Relaxed structures: Ba2GaSnAs

Films of Ba2GaSnAs with (010) faces were cut to different thicknesses. Each has the bulk's composition, and bare surfaces. Indices refer to the conventional cell of the ordered crystal (P21/m). The in-plane lattice was held at the bulk's, and all atoms relaxed.

The (010) surface of Ba2GaSnAs (P21/m), 4.6 Å film, relaxed in r2SCAN:
10
Lattice="10.2206 -0.0402 0 -2.3688 7.6356 0 0 0 15.2958" pbc="T T F"
As 1.287 1.252 6.378
Sn 6.432 2.407 6.632
Ba -1.43 5.787 6.56
Ba 4.192 6.154 6.753
Ga 1.47 3.493 6.856
Ga 6.382 4.102 8.439
Ba 3.659 1.441 8.543
Ba 9.282 1.809 8.736
Sn 1.419 5.188 8.664
As 6.564 6.343 8.918

The (010) surface of Ba2GaSnAs (P21/m), 4.6 Å film, relaxed in PBEsol:
10
Lattice="9.9644 0.0002 0 -2.2797 7.5243 0 0 0 15.2958" pbc="T T F"
As 1.279 1.188 6.412
Sn 6.267 2.396 6.621
Ba -1.379 5.668 6.565
Ba 4.088 6.107 6.716
Ga 1.493 3.444 6.85
Ga 6.191 4.081 8.446
Ba 3.597 1.417 8.58
Ba 9.064 1.856 8.731
Sn 1.418 5.128 8.675
As 6.405 6.336 8.884

The (010) surface of Ba2GaSnAs (P21/m), 6.9 Å film, relaxed in r2SCAN:
15
Lattice="10.2206 -0.0402 0 -2.3688 7.6356 0 0 0 17.5915" pbc="T T F"
Sn 5.42 3.077 6.269
As 1.609 1.079 6.426
Ba 4.025 6.347 6.452
Ba -1.681 5.792 6.61
Ga 2.636 3.207 6.774
Ba 3.896 0.883 8.796
Ba -0.408 1.947 8.796
Ga 5.79 4.04 8.796
Sn 1.572 4.914 8.796
As 6.191 6.529 8.796
Ga 2.636 3.207 10.818
Ba -1.681 5.792 10.982
Ba 4.025 6.347 11.139
As 1.609 1.079 11.166
Sn 5.42 3.077 11.322

The (010) surface of Ba2GaSnAs (P21/m), 6.9 Å film, relaxed in PBEsol:
15
Lattice="9.9644 0.0002 0 -2.2797 7.5243 0 0 0 17.5915" pbc="T T F"
Sn 5.289 3.064 6.265
As 1.543 1.056 6.49
Ba 3.975 6.25 6.51
Ga 2.452 3.267 6.681
Ba -1.484 5.639 6.665
Ba 3.788 1.017 8.796
Ba -0.483 1.905 8.796
Ga 5.683 3.949 8.796
Sn 1.543 4.88 8.796
As 6.173 6.409 8.796
Ga 2.452 3.267 10.911
Ba -1.484 5.639 10.926
As 1.543 1.056 11.102
Ba 3.975 6.25 11.082
Sn 5.289 3.064 11.327

The (010) surface of Ba2GaSnAs (P21/m), 9.2 Å film, relaxed in r2SCAN:
20
Lattice="10.2206 -0.0402 0 -2.3688 7.6356 0 0 0 19.8873" pbc="T T F"
As 1.6 1.095 6.384
Sn 5.646 2.791 6.484
Ba 4.218 6.225 6.52
Ba -1.387 5.719 6.602
Ga 2.769 3.12 6.714
Ba 9.594 1.856 8.579
Sn 1.698 4.904 8.62
As 6.532 6.39 8.741
Ga 6.069 3.988 8.888
Ba 3.705 0.987 8.972
Ba 4.147 6.608 10.916
Ga 1.783 3.608 10.999
As 1.319 1.205 11.146
Sn 6.154 2.692 11.267
Ba -1.742 5.739 11.309
Ga 5.083 4.475 13.173
Ba 9.239 1.876 13.285
Ba 3.634 1.371 13.367
Sn 2.206 4.805 13.403
As 6.252 6.5 13.503

The (010) surface of Ba2GaSnAs (P21/m), 9.2 Å film, relaxed in PBEsol:
20
Lattice="9.9644 0.0002 0 -2.2797 7.5243 0 0 0 19.8873" pbc="T T F"
As 1.564 1.076 6.447
Sn 5.52 2.829 6.478
Ba -1.321 5.625 6.644
Ba 4.111 6.19 6.555
Ga 2.673 3.155 6.699
Ba 9.327 1.901 8.619
Sn 1.644 4.876 8.645
As 6.387 6.367 8.755
Ga 5.908 3.971 8.897
Ba 3.644 1.04 8.964
Ba 4.04 6.484 10.923
Ga 1.776 3.553 10.99
As 1.298 1.158 11.132
Sn 6.041 2.649 11.242
Ba -1.642 5.623 11.268
Ba 9.005 1.899 13.243
Ga 5.012 4.369 13.188
Ba 3.574 1.334 13.332
Sn 2.165 4.696 13.41
As 6.12 6.449 13.44
